Computed properties of HfTaV4N6 (P3m1)

HfTaV4N6 was built from HfTaNb4N6 (P3m1; itself made from NbN by substitution) by replacing Nb by V.

How was it computed?
We optimised the atoms and lattice with plane-wave r2SCAN, keeping the symmetry. For comparison we relaxed it with LDA and the machine-learned potential PET-OMAD-S.

Computing times, on virtual CPUs of a shared Intel Xeon (Granite Rapids) server
Method | k-points | One run
r2SCAN | 12×12×2 | 3.7 min on 1 CPU
LDA | 12×12×2 | 95 s on 1 CPU
r2SCAN+SOC | 12×12×2 | 12 min on 2 CPUs
PET-OMAD-S | n/a | under 1 s on 1 CPU
One run is the wall time to compute the 12-atom cell from scratch, at fixed geometry with those k-points, plus any analysis of its bands, orbitals and charges, which differs between methods.

A machine-learned potential finds that this structure, once disturbed, distorts and gains at least 12 meV per atom. The density of states is a broadened average over interpolated bands, and can be 20% or more from the value at the Fermi level itself.

Where are the atoms?
The crystal is trigonal (P3m1). Its primitive cell in POSCAR format:
HfTaV4N6
1.0
2.9943 0 0
-1.4971 2.5931 0
0 0 14.6306
N V Hf Ta
6 4 1 1
Direct
0 0 0.9829
0.3333 0.6667 0.1653
0.6667 0.3333 0.3513
0 0 0.5104
0.3333 0.6667 0.6675
0.6667 0.3333 0.8245
0.3333 0.6667 0.4301
0.6667 0.3333 0.5886
0 0 0.7455
0.3333 0.6667 0.9011
0 0 0.2594
0.6667 0.3333 0.0735

What is known of its stability?
At 0 K, PET-OMAD-S finds it unstable, with imaginary vibration in a supercell of 48 atoms (down to 110i cm⁻¹).

What does the calculation predict?
Property | Method and value
Formation energy (eV/atom) | r2SCAN gives −1.200, LDA gives −1.434, PET-OMAD-S gives −1.290
Volume per atom (Å³) | r2SCAN gives 9.47, LDA gives 9.08, PET-OMAD-S gives 9.31
Bulk modulus (GPa) | PET-OMAD-S gives 290
Density of states within 0.4 eV of E_F (states/eV per atom) | r2SCAN gives 0.70, LDA gives 0.67

It has no band gap in r2SCAN, and the states at the Fermi level are mainly V d.